Hexagonal YPd2Sb from first principles

The starting structure is a calculated one from the Open Quantum Materials Database.

Method
Structure relaxed by r2SCAN in our DFT code. Also run on that structure: the hybrid HSE06 (our DFT code). Relaxed separately: PBEsol (our DFT code) and the machine-learned potential SevenNet-0.

Computing times, on virtual CPUs of a shared AMD EPYC server
Method | k-points | One run
r2SCAN (our DFT code) | 9×9×4 | 55 s on 1 CPU
r2SCAN (VASP) | 9×9×4 | not given
PBEsol (our DFT code) | 9×9×4 | 40 s on 1 CPU
r2SCAN+SOC (our DFT code) | 9×9×4 | 59 s on 2 CPUs
HSE06 (our DFT code) | 9×9×4 | 67 s on 8 CPUs
HSE03 (our DFT code) | 9×9×4 | 1.9 min on 8 CPUs
SevenNet-0 | n/a | under 1 s on 1 CPU
One run is the wall time to compute the 8-atom cell from scratch, at fixed geometry with those k-points, plus any analysis of its bands, orbitals and charges, which differs between methods.

HSE06 tends to make a metal's bands too wide and its moments too large, so a GGA is often nearer to measurement. The density of states is a broadened average over interpolated bands, and can be 20% or more from the value at the Fermi level itself.

Structure
Hexagonal, P63/mmc (No. 194), with a = 4.530 Å, c = 9.097 Å
Y 2c (1/3, 2/3, 1/4)
Pd 4f (2/3, 1/3, 0.089)
Sb 2a (0, 0, 0)

Properties
Property | Method and value
Formation energy (eV/atom) | r2SCAN gives −0.953, PBEsol gives −0.915, SevenNet-0 gives −0.936
Volume per atom (Å³) | r2SCAN gives 20.20, PBEsol gives 19.64, SevenNet-0 gives 20.73
Bulk modulus (GPa) | PBEsol gives 121, SevenNet-0 gives 113
Density of states at E_F (states/eV per atom) | r2SCAN gives 0.58, HSE06 gives 0.45, PBEsol gives 0.63
Shear modulus (GPa) | PBEsol gives 41, SevenNet-0 gives 27
Debye temperature from elasticity (K) | PBEsol gives 267, SevenNet-0 gives 220
Highest phonon at Γ (cm⁻¹) | PBEsol gives 175, SevenNet-0 gives 142

It has no band gap in r2SCAN. It has none in HSE06 or HSE03 either.

Stability
At 0 K, PBEsol finds no imaginary vibration at the zone centre.